Relaxed structures: HfZrSe10

Biaxial strain was applied to a sheet of HfZrSe10 in its plane. Positive strain is tensile. Only the atoms relaxed in the strained cells.

A sheet of HfZrSe10, relaxed in LDA (Quantum ESPRESSO):
12
Lattice="12.1136 0 0 0 3.6381 0 0 0 17.8128" pbc="T T F"
Se 4.868 0 6.391
Se 7.246 0 6.391
Se 0 1.819 7.87
Zr 6.057 1.819 7.964
Se 2.291 0 8.443
Se 9.823 0 8.443
Se 3.757 1.819 9.399
Se 8.356 1.819 9.399
Hf 0 0 9.866
Se 6.057 0 9.974
Se 1.194 1.819 11.419
Se 10.92 1.819 11.419

A sheet of HfZrSe10, relaxed in PBEsol (GPAW):
12
Lattice="12.2284 0 0 0 3.6649 0 0 0 17.8128" pbc="T T F"
Se 4.923 0 6.345
Se 7.305 0 6.345
Se 0 1.832 7.89
Zr 6.114 1.832 7.934
Se 2.307 0 8.457
Se 9.921 0 8.457
Se 3.797 1.832 9.387
Se 8.431 1.832 9.387
Hf 0 0 9.895
Se 6.114 0 9.953
Se 1.196 1.832 11.465
Se 11.032 1.832 11.465

A sheet of HfZrSe10, relaxed in r2SCAN+SOC (VASP):
12
Lattice="12.4644 0 0 0 3.7066 0 0 0 17.8128" pbc="T T F"
Se 5.049 0 6.28
Se 7.415 0 6.28
Se 0 1.853 7.939
Zr 6.232 1.853 7.906
Se 2.357 0 8.487
Se 10.107 0 8.487
Se 3.854 1.853 9.363
Se 8.61 1.853 9.363
Hf 0 0 9.925
Se 6.232 0 9.917
Se 1.187 1.853 11.517
Se 11.278 1.853 11.517

A sheet of HfZrSe10, relaxed in vdW-DF-cx (SIESTA):
12
Lattice="12.4445 0 0 0 3.6985 0 0 0 17.8128" pbc="T T F"
Se 5.004 0 6.35
Se 7.44 0 6.35
Se 0 1.849 7.843
Zr 6.222 1.849 7.953
Se 2.343 0 8.431
Se 10.102 0 8.431
Se 3.868 1.849 9.417
Se 8.577 1.849 9.417
Hf 0 0 9.875
Se 6.222 0 10.002
Se 1.222 1.849 11.454
Se 11.223 1.849 11.454

A sheet of HfZrSe10, -0.5% biaxial strain in its plane, relaxed in LDA (Quantum ESPRESSO):
12
Lattice="12.0527 0 0 0 3.62 0 0 0 17.8128" pbc="T T F"
Se 4.836 0 6.386
Se 7.216 0 6.386
Se 0 1.81 7.863
Zr 6.026 1.81 7.963
Se 2.278 0 8.437
Se 9.774 0 8.437
Se 3.74 1.81 9.405
Se 8.313 1.81 9.405
Hf 0 0 9.867
Se 6.026 0 9.981
Se 1.195 1.81 11.424
Se 10.858 1.81 11.424

A sheet of HfZrSe10, -0.5% biaxial strain in its plane, relaxed in PBEsol (GPAW):
12
Lattice="12.1665 0 0 0 3.6467 0 0 0 17.8128" pbc="T T F"
Se 4.891 0 6.34
Se 7.275 0 6.34
Se 0 1.823 7.883
Zr 6.083 1.823 7.933
Se 2.294 0 8.452
Se 9.873 0 8.452
Se 3.78 1.823 9.393
Se 8.386 1.823 9.393
Hf 0 0 9.896
Se 6.083 0 9.96
Se 1.197 1.823 11.469
Se 10.969 1.823 11.469

A sheet of HfZrSe10, -0.5% biaxial strain in its plane, relaxed in vdW-DF-cx (SIESTA):
12
Lattice="12.3819 0 0 0 3.68 0 0 0 17.8128" pbc="T T F"
Se 4.972 0 6.347
Se 7.41 0 6.347
Se 0 1.84 7.836
Zr 6.191 1.84 7.953
Se 2.331 0 8.425
Se 10.051 0 8.425
Se 3.85 1.84 9.423
Se 8.532 1.84 9.423
Hf 0 0 9.875
Se 6.191 0 10.01
Se 1.223 1.84 11.458
Se 11.159 1.84 11.458

A sheet of HfZrSe10, +0.5% biaxial strain in its plane, relaxed in LDA (Quantum ESPRESSO):
12
Lattice="12.1739 0 0 0 3.6564 0 0 0 17.8128" pbc="T T F"
Se 4.899 0 6.398
Se 7.275 0 6.398
Se 0 1.828 7.874
Zr 6.087 1.828 7.967
Se 2.304 0 8.447
Se 9.87 0 8.447
Se 3.774 1.828 9.394
Se 8.4 1.828 9.394
Hf 0 0 9.863
Se 6.087 0 9.969
Se 1.193 1.828 11.413
Se 10.981 1.828 11.413

A sheet of HfZrSe10, +0.5% biaxial strain in its plane, relaxed in PBEsol (GPAW):
12
Lattice="12.2888 0 0 0 3.6834 0 0 0 17.8128" pbc="T T F"
Se 4.954 0 6.349
Se 7.335 0 6.349
Se 0 1.842 7.896
Zr 6.144 1.842 7.935
Se 2.32 0 8.462
Se 9.969 0 8.462
Se 3.814 1.842 9.381
Se 8.475 1.842 9.381
Hf 0 0 9.894
Se 6.144 0 9.947
Se 1.195 1.842 11.461
Se 11.093 1.842 11.461

A sheet of HfZrSe10, +0.5% biaxial strain in its plane, relaxed in vdW-DF-cx (SIESTA):
12
Lattice="12.5064 0 0 0 3.717 0 0 0 17.8128" pbc="T T F"
Se 5.036 0 6.356
Se 7.471 0 6.356
Se 0 1.858 7.849
Zr 6.253 1.858 7.955
Se 2.356 0 8.436
Se 10.15 0 8.436
Se 3.885 1.858 9.412
Se 8.621 1.858 9.412
Hf 0 0 9.873
Se 6.253 0 9.996
Se 1.221 1.858 11.449
Se 11.285 1.858 11.449

A sheet of HfZrSe10, +1% biaxial strain in its plane, relaxed in LDA (Quantum ESPRESSO):
12
Lattice="12.2344 0 0 0 3.6745 0 0 0 17.8128" pbc="T T F"
Se 4.93 0 6.402
Se 7.304 0 6.402
Se 0 1.837 7.881
Zr 6.117 1.837 7.968
Se 2.316 0 8.453
Se 9.918 0 8.453
Se 3.79 1.837 9.388
Se 8.444 1.837 9.388
Hf 0 0 9.863
Se 6.117 0 9.963
Se 1.192 1.837 11.409
Se 11.042 1.837 11.409

A sheet of HfZrSe10, +1% biaxial strain in its plane, relaxed in PBEsol (GPAW):
12
Lattice="12.35 0 0 0 3.7017 0 0 0 17.8128" pbc="T T F"
Se 4.985 0 6.354
Se 7.365 0 6.354
Se 0 1.851 7.903
Zr 6.175 1.851 7.936
Se 2.332 0 8.467
Se 10.018 0 8.467
Se 3.831 1.851 9.376
Se 8.519 1.851 9.376
Hf 0 0 9.893
Se 6.175 0 9.94
Se 1.194 1.851 11.456
Se 11.156 1.851 11.456

A sheet of HfZrSe10, +1% biaxial strain in its plane, relaxed in r2SCAN+SOC (VASP):
12
Lattice="12.5906 0 0 0 3.7434 0 0 0 17.8128" pbc="T T F"
Se 5.114 0 6.29
Se 7.477 0 6.29
Zr 6.295 1.872 7.909
Se 0 1.872 7.952
Se 2.385 0 8.496
Se 10.205 0 8.496
Se 3.887 1.872 9.353
Se 8.704 1.872 9.353
Hf 0 0 9.922
Se 6.295 0 9.903
Se 1.185 1.872 11.508
Se 11.405 1.872 11.508

A sheet of HfZrSe10, +1% biaxial strain in its plane, relaxed in vdW-DF-cx (SIESTA):
12
Lattice="12.5686 0 0 0 3.7355 0 0 0 17.8128" pbc="T T F"
Se 5.068 0 6.364
Se 7.501 0 6.364
Se 0 1.868 7.853
Zr 6.284 1.868 7.959
Se 2.37 0 8.439
Se 10.198 0 8.439
Se 3.901 1.868 9.407
Se 8.667 1.868 9.407
Hf 0 0 9.869
Se 6.284 0 9.992
Se 1.22 1.868 11.443
Se 11.349 1.868 11.443
